Relaxed structures: TiZrCN

In TiZrCN, every Zr atom was replaced by Mo or Hf. Each began in the structure of TiZrCN, and the atoms and the lattice relaxed within its symmetry.

TiZrCN (R3m), relaxed in LDA (VASP):
{"group": "R3m", "cell": {"a": 3.126, "c": 15.27}, "sites": [["C", "3a", 0, 0, 0.2441], ["N", "3a", 0, 0, 0.7551], ["Ti", "3a", 0, 0, 0.5008], ["Zr", "3a", 0, 0, 0]]}

TiZrCN (R3m), relaxed in MS-PBEl (VASP):
{"group": "R3m", "cell": {"a": 3.172, "c": 15.519}, "sites": [["C", "3a", 0, 0, 0.7554], ["N", "3a", 0, 0, 0.2454], ["Ti", "3a", 0, 0, 0.4987], ["Zr", "3a", 0, 0, 0.0006]]}

TiZrCN (R3m), relaxed in SCAN (VASP):
{"group": "R3m", "cell": {"a": 3.165, "c": 15.46}, "sites": [["C", "3a", 0, 0, 0.7556], ["N", "3a", 0, 0, 0.2454], ["Ti", "3a", 0, 0, 0.4987], ["Zr", "3a", 0, 0, 0.0004]]}

TiMoCN (R3m), unstable to distortion according to a learned potential, relaxed in MS-PBEl (VASP):
{"group": "R3m", "cell": {"a": 3.035, "c": 15.12}, "sites": [["C", "3a", 0, 0, 0.2477], ["Mo", "3a", 0, 0, 0.9944], ["N", "3a", 0, 0, 0.7545], ["Ti", "3a", 0, 0, 0.5034]]}

TiMoCN (R3m), unstable to distortion according to a learned potential, relaxed in SCAN (VASP):
{"group": "R3m", "cell": {"a": 3.029, "c": 15.075}, "sites": [["C", "3a", 0, 0, 0.752], ["Mo", "3a", 0, 0, 0.0059], ["N", "3a", 0, 0, 0.2456], ["Ti", "3a", 0, 0, 0.4965]]}

TiHfCN (R3m), relaxed in MS-PBEl (VASP):
{"group": "R3m", "cell": {"a": 3.146, "c": 15.376}, "sites": [["C", "3a", 0, 0, 0.2462], ["Hf", "3a", 0, 0, 0.9994], ["N", "3a", 0, 0, 0.7528], ["Ti", "3a", 0, 0, 0.5017]]}

TiHfCN (R3m), relaxed in SCAN (VASP):
{"group": "R3m", "cell": {"a": 3.133, "c": 15.319}, "sites": [["C", "3a", 0, 0, 0.2465], ["Hf", "3a", 0, 0, 0.9994], ["N", "3a", 0, 0, 0.7526], ["Ti", "3a", 0, 0, 0.5015]]}

TiMoCN (R3m), held on the lattice of TiZrCN, relaxed in r2SCAN (VASP):
{"group": "R3m", "cell": {"a": 3.17, "c": 15.497}, "sites": [["C", "3a", 0, 0, 0.2495], ["Mo", "3a", 0, 0, 0.9924], ["N", "3a", 0, 0, 0.7539], ["Ti", "3a", 0, 0, 0.5041]]}

TiMoCN (R3m), held on the lattice of TiZrCN, relaxed in PBEsol (GPAW):
{"group": "R3m", "cell": {"a": 3.143, "c": 15.355}, "sites": [["C", "3a", 0, 0, 0.2495], ["Mo", "3a", 0, 0, 0.9932], ["N", "3a", 0, 0, 0.7533], ["Ti", "3a", 0, 0, 0.5041]]}

TiMoCN (R3m), held on the lattice of TiZrCN, relaxed in MS-PBEl (VASP):
{"group": "R3m", "cell": {"a": 3.172, "c": 15.521}, "sites": [["C", "3a", 0, 0, 0.7507], ["Mo", "3a", 0, 0, 0.0075], ["N", "3a", 0, 0, 0.2458], ["Ti", "3a", 0, 0, 0.496]]}

TiMoCN (R3m), held on the lattice of TiZrCN, relaxed in SCAN (VASP):
{"group": "R3m", "cell": {"a": 3.165, "c": 15.46}, "sites": [["C", "3a", 0, 0, 0.7506], ["Mo", "3a", 0, 0, 0.0077], ["N", "3a", 0, 0, 0.2458], ["Ti", "3a", 0, 0, 0.496]]}

TiMoCN (R3m), held on the lattice of TiZrCN, relaxed in LDA (SIESTA):
{"group": "R3m", "cell": {"a": 3.127, "c": 15.278}, "sites": [["C", "3a", 0, 0, 0.7509], ["Mo", "3a", 0, 0, 0.0065], ["N", "3a", 0, 0, 0.2465], ["Ti", "3a", 0, 0, 0.496]]}
